PdNi2Ge2 (Pm)

The starting structure is a calculated one from the Alexandria database (agm002112187).

Method
Our DFT code relaxed the cell in r2SCAN, with our DFT code's soft PAW datasets, plane waves to 500 eV, Gaussian smearing of 0.1 eV. That geometry also served for the hybrid HSE06 (our DFT code). A copy was also relaxed with PBEsol (our DFT code) and the machine-learned potential PET-OMat-S.

Computing times, on virtual CPUs of a shared AMD EPYC server
Method | k-points | One run
r2SCAN (our DFT code) | 6×8×4 | 2.5 min on 1 CPU
r2SCAN (VASP) | 6×8×4 | not given
PBEsol (our DFT code) | 6×8×4 | 79 s on 1 CPU
r2SCAN+rVV10 (our DFT code) | 6×8×4 | 84 s on 1 CPU
HSE06 (our DFT code) | 6×8×4 | 2.4 min on 6 CPUs
PET-OMat-S | n/a | under 1 s on 1 CPU
One run is the wall time to compute the 10-atom cell from scratch, at fixed geometry with those k-points, plus any analysis of its bands, orbitals and charges, which differs between methods.

The properties listed below are for a state with no moment on Ni. HSE06 tends to make a metal's bands too wide and its moments too large, so a GGA is often nearer to measurement. The density of states is a broadened average over interpolated bands, and can be 20% or more from the value at the Fermi level itself.

Properties
Property | r2SCAN | HSE06 | PBEsol | PET-OMat-S
Formation energy (eV/atom) | −0.278 | n/a | −0.378 | −0.320
Volume per atom (Å³) | 13.38 | n/a | 13.18 | 13.76
Bulk modulus (GPa) | n/a | n/a | 169 | 145
Density of states at E_F (states/eV per atom) | 0.43 | 0.31 | 0.46 | n/a
Shear modulus (GPa) | n/a | n/a | 48 | 40
Debye temperature from elasticity (K) | n/a | n/a | 324 | 297

It has no band gap in r2SCAN. It has none in HSE06 either.

Stability
At 0 K, PBEsol finds no imaginary vibration at the zone centre, though PET-OMat-S finds a vibration that is very soft or unstable.

Structure
The crystal is monoclinic (Pm). Its primitive cell in extended XYZ format, in Å:
10
Lattice="5.2866 0 -0.0103 0 3.6755 0 -0.6137 0 6.8874" pbc="T T T"
Ni -0.594 0 6.831
Ni 3.327 0 2.25
Ni 4.763 1.838 3.365
Ni 2.151 1.838 4.003
Ge 3.731 0 4.603
Ge 0.981 0 2.935
Ge 4.021 1.838 0.934
Ge 0.44 1.838 5.615
Pd 2.082 0 6.4
Pd 1.405 1.838 1.326